Relaxed structures: Ga5P2As3

A uniaxial stress strained Ga5P2As3 along [100]. Positive strain is tensile. Indices refer to the conventional cell of the ordered crystal (I-4m2). On the cubic axes of the simpler crystal in which P and As aren't told apart, [100] is of the type <110>. The atoms and the rest of the lattice relaxed, so that the only stress is the imposed one.

Ga5P2As3 (I-4m2), -1% uniaxial strain along [100], relaxed in PBE (VASP):
{"group": "Imm2", "cell": {"a": 3.955, "b": 3.996, "c": 28.343}, "sites": [["As", "2a", 0, 0, 0.1468], ["As", "2a", 0, 0, 0.3529], ["As", "2a", 0, 0, 0.7499], ["Ga", "2b", 0, 0.5, 0.0955], ["Ga", "2b", 0, 0.5, 0.3017], ["Ga", "2b", 0, 0.5, 0.5001], ["Ga", "2b", 0, 0.5, 0.6986], ["Ga", "2b", 0, 0.5, 0.9047], ["P", "2a", 0, 0, 0.5476], ["P", "2a", 0, 0, 0.9522]]}

Ga5P2As3 (I-4m2), -0.5% uniaxial strain along [100], relaxed in PBE (VASP):
{"group": "Imm2", "cell": {"a": 3.975, "b": 3.996, "c": 28.286}, "sites": [["As", "2b", 0, 0.5, 0.1469], ["As", "2b", 0, 0.5, 0.353], ["As", "2b", 0, 0.5, 0.7499], ["Ga", "2a", 0, 0, 0.0955], ["Ga", "2a", 0, 0, 0.3016], ["Ga", "2a", 0, 0, 0.5001], ["Ga", "2a", 0, 0, 0.6985], ["Ga", "2a", 0, 0, 0.9047], ["P", "2b", 0, 0.5, 0.5477], ["P", "2b", 0, 0.5, 0.9522]]}

Ga5P2As3 (I-4m2), +0.5% uniaxial strain along [100], relaxed in PBE (VASP):
{"group": "Imm2", "cell": {"a": 3.995, "b": 4.015, "c": 28.171}, "sites": [["As", "2a", 0, 0, 0.1469], ["As", "2a", 0, 0, 0.353], ["As", "2a", 0, 0, 0.7499], ["Ga", "2b", 0, 0.5, 0.0955], ["Ga", "2b", 0, 0.5, 0.3016], ["Ga", "2b", 0, 0.5, 0.5001], ["Ga", "2b", 0, 0.5, 0.6985], ["Ga", "2b", 0, 0.5, 0.9047], ["P", "2a", 0, 0, 0.5476], ["P", "2a", 0, 0, 0.9522]]}

Ga5P2As3 (I-4m2), +1% uniaxial strain along [100], relaxed in PBE (VASP):
{"group": "Imm2", "cell": {"a": 3.995, "b": 4.035, "c": 28.113}, "sites": [["As", "2a", 0, 0, 0.1468], ["As", "2a", 0, 0, 0.3529], ["As", "2a", 0, 0, 0.7499], ["Ga", "2b", 0, 0.5, 0.0955], ["Ga", "2b", 0, 0.5, 0.3017], ["Ga", "2b", 0, 0.5, 0.5001], ["Ga", "2b", 0, 0.5, 0.6985], ["Ga", "2b", 0, 0.5, 0.9047], ["P", "2a", 0, 0, 0.5476], ["P", "2a", 0, 0, 0.9522]]}

Ga5P2As3 (I-4m2), +1% uniaxial strain along [100], other dimensions held, relaxed in PBE (VASP):
{"group": "Imm2", "cell": {"a": 3.995, "b": 4.035, "c": 28.23}, "sites": [["As", "2a", 0, 0, 0.1468], ["As", "2a", 0, 0, 0.3529], ["As", "2a", 0, 0, 0.7499], ["Ga", "2b", 0, 0.5, 0.0955], ["Ga", "2b", 0, 0.5, 0.3017], ["Ga", "2b", 0, 0.5, 0.5001], ["Ga", "2b", 0, 0.5, 0.6985], ["Ga", "2b", 0, 0.5, 0.9047], ["P", "2a", 0, 0, 0.5476], ["P", "2a", 0, 0, 0.9522]]}
